CuNiZnGa (P4mm)

CuNiZnGa was modelled from PtNiZnGa (P4mm) by replacing Pt by Cu.

The geometry is from r2SCAN (our DFT code, 500 eV cutoff) under symmetry constraints. Values from the hybrid HSE06 (our DFT code) follow a separate relaxation.

Computing times, on virtual CPUs of a shared AMD EPYC server
Method | k-points | One run
r2SCAN (our DFT code) | 12×12×7 | 42 s on 1 CPU
r2SCAN (our DFT code, second run) | 12×12×7 | 22 s on 1 CPU
TM (VASP) | 12×12×7 | not given
HSE06 (our DFT code) | 10×10×6 | 34 s on 4 CPUs
PBEsol+DMFT (w2dynamics) | 20×20×10 | not given
One run is the wall time to compute the 4-atom cell from scratch, at fixed geometry with those k-points, plus any analysis of its bands, orbitals and charges, which differs between methods. DMFT's k-points and times are for primitive cells, which can have fewer atoms, and one run covers its bands and all the iterations of its loop.

The properties listed below are for a state with no moment on Ni. The plasma energy is the unscreened one, from the bands' slopes on the Fermi surface, which was sampled on a fine grid of its own, and not on the k-mesh. It is not the plasmon's energy, which is shifted by transitions between bands. Among metals that have been measured, Drude fits to optical data mostly come within 10% of such values for simple and noble metals. They are up to about 40% lower for transition metals and their compounds, and lower still for strongly correlated ones. The mean over directions is a root mean square. The product ρλ of resistivity and mean free path follows from the Fermi surface alone, which was sampled on a fine grid of its own, and not on the k-mesh. It assumes one mean free path λ for all electrons, and gives neither ρ nor λ by itself. The smaller it is, the less resistivity a thin film's or wire's surfaces add. As a guide to real films it is rough: among metals that have been measured, fits to resistivity against thickness match it for some, and are larger for most, at times tenfold. The mean over directions is a harmonic one. HSE06 tends to make a metal's bands too wide and its moments too large, so a GGA is often nearer to measurement.

data_CuNiZnGa
_symmetry_space_group_name_H-M 'P4mm'
_symmetry_Int_Tables_number 99
_cell_length_a 2.912
_cell_length_b 2.912
_cell_length_c 5.782
_cell_angle_alpha 90
_cell_angle_beta 90
_cell_angle_gamma 90
loop_
_atom_site_label
_atom_site_fract_x
_atom_site_fract_y
_atom_site_fract_z
Ni1 0 0 0.0006
Zn1 0.5 0.5 0.7509
Ga1 0.5 0.5 0.2303
Cu1 0 0 0.4937

Property | r2SCAN | HSE06
Formation energy (eV/atom) | −0.198 | −0.244
Volume per atom (Å³) | 12.25 | 12.59
Drude plasma energy (mean over directions), in eV | 7.68 | n/a
Resistivity times mean free path, ρλ (mean over directions), in 10⁻¹⁶ Ω m² | 7.68 | n/a

It has no band gap in r2SCAN, and the states at the Fermi level are mainly Ni d and Ga p. It has none in HSE06 either. Dynamical mean-field theory (PBEsol+DMFT in w2dynamics; U = 8.5 eV and J = 0.93 eV on Ni d) describes the paramagnet at 600 K. Such results depend on U and J. The paramagnet is a Fermi liquid. It has a mass enhancement of 1.1 and no large unscreened d moment.

At 0 K, PBEsol in our DFT code finds an imaginary vibration in a supercell of 128 atoms, which may only come from too few k-points, though HSE06 finds no imaginary vibration at the zone centre.